Relaxed structures: HfTaW2Si2

One point defect at a time was put into HfTaW2Si2: Hf vacancy; Ta-on-W antisite. The perfect cell has 36 atoms. Its lattice was held, and the atoms relaxed.

A neutral Hf vacancy in HfTaW2Si2 (Fmm2), 36-atom cell, relaxed in r2SCAN:
{"group": "Amm2", "cell": {"a": 8.725, "b": 15.172, "c": 8.492}, "sites": [["Hf", "2a", 0, 0, 0.5107], ["Hf", "4d", 0, 0.1665, 0.0036], ["Hf", "4e", 0.5, 0.1645, 0.5074], ["Si", "8f", 0.2504, 0.2497, 0.4133], ["Si", "8f", 0.2531, 0.0821, 0.4121], ["Si", "8f", 0.258, 0.0799, 0.9216], ["Ta", "2a", 0, 0, 0.8363], ["Ta", "2b", 0.5, 0, 0.2964], ["Ta", "4d", 0, 0.1652, 0.3339], ["Ta", "4e", 0.5, 0.1629, 0.8429], ["W", "4c", 0.1529, 0, 0.1698], ["W", "4c", 0.3384, 0, 0.6655], ["W", "8f", 0.1603, 0.1659, 0.6659], ["W", "8f", 0.3406, 0.1686, 0.1628]]}

A neutral Hf vacancy in HfTaW2Si2 (Fmm2), 36-atom cell, relaxed in PBEsol:
{"group": "Amm2", "cell": {"a": 8.696, "b": 15.127, "c": 8.449}, "sites": [["Hf", "2a", 0, 0, 0.5108], ["Hf", "4d", 0, 0.1662, 0.004], ["Hf", "4e", 0.5, 0.1645, 0.5073], ["Si", "8f", 0.2502, 0.2498, 0.4137], ["Si", "8f", 0.2532, 0.0822, 0.4122], ["Si", "8f", 0.2587, 0.0798, 0.9217], ["Ta", "2a", 0, 0, 0.8356], ["Ta", "2b", 0.5, 0, 0.2944], ["Ta", "4d", 0, 0.1652, 0.3337], ["Ta", "4e", 0.5, 0.1632, 0.8416], ["W", "4c", 0.1531, 0, 0.1697], ["W", "4c", 0.3394, 0, 0.6653], ["W", "8f", 0.16, 0.1658, 0.6663], ["W", "8f", 0.3412, 0.1688, 0.1632]]}

A neutral Ta-on-W antisite in HfTaW2Si2 (Fmm2), 36-atom cell, relaxed in r2SCAN:
36
Lattice="0 0 -8.4922 -7.5859 0 4.2461 0 8.7248 0" pbc="T T T"
W -0.009 2.965 -8.475
W -0.006 5.768 -8.477
Hf -0.003 0.006 -7.143
Si -3.792 2.18 -6.336
Si -1.262 2.181 -6.345
Si -3.781 6.546 -6.332
Si -1.263 6.55 -6.348
Ta -2.525 0.004 -5.673
W -5.057 1.407 -4.227
W -0.001 1.408 -4.228
W -2.52 2.965 -4.229
W -2.522 5.768 -4.231
W -5.057 7.34 -4.235
Hf -2.526 0.006 -2.897
Hf -5.057 4.364 -2.904
Hf -0.006 4.358 -2.887
Si -6.323 2.182 -2.11
Si -3.792 2.182 -2.11
Si -1.266 2.181 -2.099
Si -6.329 6.55 -2.125
Si -3.786 6.55 -2.125
Si -1.266 6.55 -2.102
Ta -5.057 0.002 -1.427
Ta -0.003 0.004 -1.427
Ta -7.583 4.366 -1.43
Ta -2.532 4.366 -1.43
W -2.527 1.408 0.018
W -5.057 2.893 0.019
Ta -5.057 5.726 0.008
W -7.579 7.321 0.017
W -2.535 7.321 0.017
Hf -5.057 0.005 1.359
Hf -2.523 4.358 1.359
Si -6.322 2.18 2.157
Si -6.333 6.546 2.16
Ta -5.057 4.367 2.821

A neutral Ta-on-W antisite in HfTaW2Si2 (Fmm2), 36-atom cell, relaxed in PBEsol:
36
Lattice="0 0 -8.4487 -7.5636 0 4.2244 0 8.696 0" pbc="T T T"
W -0.01 2.96 -8.433
W -0.007 5.744 -8.434
Hf -0.002 0.005 -7.107
Si -3.781 2.174 -6.304
Si -1.259 2.173 -6.313
Si -3.771 6.525 -6.301
Si -1.259 6.528 -6.316
Ta -2.519 0.004 -5.64
W -5.042 1.398 -4.206
W -0.001 1.398 -4.207
W -2.511 2.96 -4.208
W -2.514 5.744 -4.21
W -5.042 7.32 -4.214
Hf -2.519 0.005 -2.883
Hf -5.042 4.35 -2.891
Hf -0.007 4.343 -2.874
Si -6.305 2.175 -2.1
Si -3.78 2.175 -2.1
Si -1.263 2.173 -2.089
Si -6.31 6.528 -2.114
Si -3.775 6.528 -2.114
Si -1.262 6.528 -2.092
Ta -5.042 0.003 -1.415
Ta -0.003 0.004 -1.415
Ta -7.562 4.352 -1.419
Ta -2.523 4.352 -1.419
W -2.52 1.398 0.017
W -5.042 2.889 0.017
Ta -5.042 5.702 0.009
W -7.556 7.302 0.016
W -2.528 7.302 0.016
Hf -5.042 0.004 1.35
Hf -2.515 4.343 1.351
Si -6.304 2.174 2.145
Si -6.314 6.525 2.148
Ta -5.042 4.353 2.811
